Hf4Cu4Ge2Si2BiSb3 (Fmm2)

This crystal was built from Zr2Cu2GeSiSb2 (P-4m2) by replacing Zr by Hf, then replacing 25% of the Sb by Bi in an ordered pattern.

The geometry is from r2SCAN (our DFT code, 500 eV cutoff) under symmetry constraints. Single-point runs followed with the hybrid HSE06 (our DFT code). Values from PBEsol (VASP) and the machine-learned potential PET-OMat-S follow a separate relaxation.

Computing times, on virtual CPUs of a shared AMD EPYC server
Method | k-points | One run
r2SCAN (our DFT code) | 6×6×6 | 2.6 min on 2 CPUs
r2SCAN (VASP) | 6×6×6 | not given
PBEsol (VASP) | 6×6×6 | not given
r2SCAN+SOC (our DFT code) | 6×6×6 | 2.8 min on 6 CPUs
HSE06 (our DFT code) | 6×6×6 | 2.1 min on 16 CPUs
PET-OMat-S | n/a | under 1 s on 1 CPU
One run is the wall time to compute the 16-atom cell from scratch, at fixed geometry with those k-points, plus any analysis of its bands, orbitals and charges, which differs between methods.

HSE06 tends to make a metal's bands too wide and its moments too large, so a GGA is often nearer to measurement. The density of states is a broadened average over interpolated bands, and can be 20% or more from the value at the Fermi level itself.

Formation energy (eV/atom): r2SCAN gives −0.273, PBEsol gives −0.306, PET-OMat-S gives −0.238
Volume per atom (Å³): r2SCAN gives 18.57, PBEsol gives 18.00, PET-OMat-S gives 18.72
Bulk modulus (GPa): PET-OMat-S gives 98
Density of states within 0.4 eV of E_F (states/eV per atom): r2SCAN gives 0.23, HSE06 gives 0.18, PBEsol gives 0.26

It has no band gap in r2SCAN. It has none in HSE06 either.

At 0 K, PET-OMat-S finds no imaginary vibration in a supercell of 64 atoms.

Orthorhombic, Fmm2 (No. 42), with a = 7.622 Å, b = 7.623 Å, c = 20.458 Å
Si 8c (0, 0.250, 0.0011)
Cu 8c (0, 0.256, 0.2477), 8d (0.256, 0, 0.2477)
Ge 8d (0.250, 0, 0.0011)
Hf 4a (0, 0, 0.6035), 4a (0, 0, 0.1027), 8b (1/4, 1/4, 0.3997)
Bi 4a (0, 0, 0.3409)
Sb 4a (0, 0, 0.8421), 8b (1/4, 1/4, 0.1581)